Relaxed structures: Zr3GaN2

In Zr3GaN2, one N atom in 12 was replaced by C, P or As. All runs used one cell of 36 atoms, in which the atoms and the lattice relaxed.

C substituting for N in Zr3GaN2 (P63/mmc), 1 in 12, relaxed in r2SCAN:
{"group": "P31m", "cell": {"a": 5.635, "c": 19.363}, "sites": [["C", "1a", 0, 0, 0.43], ["Ga", "3c", 0, 0.3315, 0.2497], ["Ga", "3c", 0, 0.3346, 0.75], ["N", "1a", 0, 0, 0.0673], ["N", "2b", "1/3", "2/3", 0.0674], ["N", "2b", "1/3", "2/3", 0.4318], ["N", "3c", 0, 0.6668, 0.9324], ["N", "3c", 0, 0.667, 0.5692], ["Zr", "1a", 0, 0, 0.636], ["Zr", "1a", 0, 0, 0.8643], ["Zr", "2b", "1/3", "2/3", 0.6353], ["Zr", "2b", "1/3", "2/3", 0.8645], ["Zr", "3c", 0, 0.3312, 0.5001], ["Zr", "3c", 0, 0.3332, 0.9998], ["Zr", "3c", 0, 0.6642, 0.365], ["Zr", "3c", 0, 0.6665, 0.1351]]}

C substituting for N in Zr3GaN2 (P63/mmc), 1 in 12, relaxed in PBEsol:
{"group": "P31m", "cell": {"a": 5.6, "c": 19.193}, "sites": [["C", "1a", 0, 0, 0.4292], ["Ga", "3c", 0, 0.3306, 0.2497], ["Ga", "3c", 0, 0.3338, 0.7499], ["N", "1a", 0, 0, 0.0682], ["N", "2b", "1/3", "2/3", 0.0683], ["N", "2b", "1/3", "2/3", 0.4308], ["N", "3c", 0, 0.6667, 0.9314], ["N", "3c", 0, 0.6669, 0.5703], ["Zr", "1a", 0, 0, 0.6344], ["Zr", "1a", 0, 0, 0.8652], ["Zr", "2b", "1/3", "2/3", 0.6343], ["Zr", "2b", "1/3", "2/3", 0.8652], ["Zr", "3c", 0, 0.3328, 0.5004], ["Zr", "3c", 0, 0.3333, 0.9998], ["Zr", "3c", 0, 0.6638, 0.3661], ["Zr", "3c", 0, 0.6665, 0.1343]]}

C substituting for N in Zr3GaN2 (P63/mmc), 1 in 12, relaxed in HSE06:
{"group": "P31m", "cell": {"a": 5.605, "c": 19.369}, "sites": [["C", "1a", 0, 0, 0.4302], ["Ga", "3c", 0, 0.3322, 0.2497], ["Ga", "3c", 0, 0.3345, 0.75], ["N", "1a", 0, 0, 0.0669], ["N", "2b", "1/3", "2/3", 0.067], ["N", "2b", "1/3", "2/3", 0.4322], ["N", "3c", 0, 0.6667, 0.9327], ["N", "3c", 0, 0.6669, 0.5688], ["Zr", "1a", 0, 0, 0.6353], ["Zr", "1a", 0, 0, 0.865], ["Zr", "2b", "1/3", "2/3", 0.6346], ["Zr", "2b", "1/3", "2/3", 0.8653], ["Zr", "3c", 0, 0.3312, 0.5001], ["Zr", "3c", 0, 0.3332, 0.9998], ["Zr", "3c", 0, 0.6641, 0.3658], ["Zr", "3c", 0, 0.6665, 0.1344]]}

P substituting for N in Zr3GaN2 (P63/mmc), 1 in 12, relaxed in r2SCAN:
{"group": "P31m", "cell": {"a": 5.677, "c": 19.468}, "sites": [["Ga", "3c", 0, 0.3175, 0.2457], ["Ga", "3c", 0, 0.33, 0.7521], ["N", "1a", 0, 0, 0.066], ["N", "2b", "1/3", "2/3", 0.0657], ["N", "2b", "1/3", "2/3", 0.4341], ["N", "3c", 0, 0.6663, 0.932], ["N", "3c", 0, 0.6677, 0.5726], ["P", "1a", 0, 0, 0.4258], ["Zr", "1a", 0, 0, 0.6372], ["Zr", "1a", 0, 0, 0.8657], ["Zr", "2b", "1/3", "2/3", 0.6391], ["Zr", "2b", "1/3", "2/3", 0.8653], ["Zr", "3c", 0, 0.3334, 0.9989], ["Zr", "3c", 0, 0.3474, 0.5052], ["Zr", "3c", 0, 0.6357, 0.36], ["Zr", "3c", 0, 0.6653, 0.1324]]}

P substituting for N in Zr3GaN2 (P63/mmc), 1 in 12, relaxed in PBEsol:
{"group": "P31m", "cell": {"a": 5.635, "c": 19.327}, "sites": [["Ga", "3c", 0, 0.3188, 0.2456], ["Ga", "3c", 0, 0.3314, 0.7523], ["N", "1a", 0, 0, 0.0668], ["N", "2b", "1/3", "2/3", 0.0665], ["N", "2b", "1/3", "2/3", 0.4332], ["N", "3c", 0, 0.6665, 0.9312], ["N", "3c", 0, 0.668, 0.5732], ["P", "1a", 0, 0, 0.4256], ["Zr", "1a", 0, 0, 0.6365], ["Zr", "1a", 0, 0, 0.8665], ["Zr", "2b", "1/3", "2/3", 0.6384], ["Zr", "2b", "1/3", "2/3", 0.8662], ["Zr", "3c", 0, 0.3333, 0.9989], ["Zr", "3c", 0, 0.3478, 0.5052], ["Zr", "3c", 0, 0.6348, 0.3606], ["Zr", "3c", 0, 0.6655, 0.1315]]}

P substituting for N in Zr3GaN2 (P63/mmc), 1 in 12, relaxed in HSE06:
{"group": "P31m", "cell": {"a": 5.646, "c": 19.468}, "sites": [["Ga", "3c", 0, 0.3199, 0.2457], ["Ga", "3c", 0, 0.3315, 0.7521], ["N", "1a", 0, 0, 0.0658], ["N", "2b", "1/3", "2/3", 0.0655], ["N", "2b", "1/3", "2/3", 0.4342], ["N", "3c", 0, 0.6665, 0.9325], ["N", "3c", 0, 0.6677, 0.5721], ["P", "1a", 0, 0, 0.426], ["Zr", "1a", 0, 0, 0.6365], ["Zr", "1a", 0, 0, 0.8663], ["Zr", "2b", "1/3", "2/3", 0.6381], ["Zr", "2b", "1/3", "2/3", 0.8662], ["Zr", "3c", 0, 0.3332, 0.9991], ["Zr", "3c", 0, 0.3471, 0.5051], ["Zr", "3c", 0, 0.6355, 0.3607], ["Zr", "3c", 0, 0.6654, 0.1318]]}

As substituting for N in Zr3GaN2 (P63/mmc), 1 in 12, relaxed in r2SCAN:
{"group": "P31m", "cell": {"a": 5.693, "c": 19.484}, "sites": [["As", "1a", 0, 0, 0.4252], ["Ga", "3c", 0, 0.3079, 0.2445], ["Ga", "3c", 0, 0.3287, 0.7527], ["N", "1a", 0, 0, 0.0656], ["N", "2b", "1/3", "2/3", 0.0654], ["N", "2b", "1/3", "2/3", 0.4349], ["N", "3c", 0, 0.6661, 0.9319], ["N", "3c", 0, 0.6693, 0.5737], ["Zr", "1a", 0, 0, 0.637], ["Zr", "1a", 0, 0, 0.8662], ["Zr", "2b", "1/3", "2/3", 0.6402], ["Zr", "2b", "1/3", "2/3", 0.8654], ["Zr", "3c", 0, 0.3337, 0.9986], ["Zr", "3c", 0, 0.3545, 0.5071], ["Zr", "3c", 0, 0.6261, 0.3578], ["Zr", "3c", 0, 0.6645, 0.1318]]}

As substituting for N in Zr3GaN2 (P63/mmc), 1 in 12, relaxed in PBEsol:
{"group": "P31m", "cell": {"a": 5.65, "c": 19.342}, "sites": [["As", "1a", 0, 0, 0.425], ["Ga", "3c", 0, 0.3116, 0.2444], ["Ga", "3c", 0, 0.3298, 0.7528], ["N", "1a", 0, 0, 0.0664], ["N", "2b", "1/3", "2/3", 0.0661], ["N", "2b", "1/3", "2/3", 0.434], ["N", "3c", 0, 0.6662, 0.9311], ["N", "3c", 0, 0.6695, 0.5743], ["Zr", "1a", 0, 0, 0.6366], ["Zr", "1a", 0, 0, 0.8668], ["Zr", "2b", "1/3", "2/3", 0.6396], ["Zr", "2b", "1/3", "2/3", 0.8663], ["Zr", "3c", 0, 0.3335, 0.9987], ["Zr", "3c", 0, 0.3543, 0.507], ["Zr", "3c", 0, 0.6253, 0.3587], ["Zr", "3c", 0, 0.6649, 0.1309]]}

As substituting for N in Zr3GaN2 (P63/mmc), 1 in 12, relaxed in HSE06:
{"group": "P31m", "cell": {"a": 5.664, "c": 19.488}, "sites": [["As", "1a", 0, 0, 0.4253], ["Ga", "3c", 0, 0.3124, 0.2445], ["Ga", "3c", 0, 0.3299, 0.7526], ["N", "1a", 0, 0, 0.0653], ["N", "2b", "1/3", "2/3", 0.065], ["N", "2b", "1/3", "2/3", 0.4353], ["N", "3c", 0, 0.6663, 0.9323], ["N", "3c", 0, 0.6691, 0.5732], ["Zr", "1a", 0, 0, 0.6361], ["Zr", "1a", 0, 0, 0.8667], ["Zr", "2b", "1/3", "2/3", 0.6392], ["Zr", "2b", "1/3", "2/3", 0.8662], ["Zr", "3c", 0, 0.3336, 0.9987], ["Zr", "3c", 0, 0.3539, 0.5071], ["Zr", "3c", 0, 0.6255, 0.3589], ["Zr", "3c", 0, 0.6646, 0.1311]]}
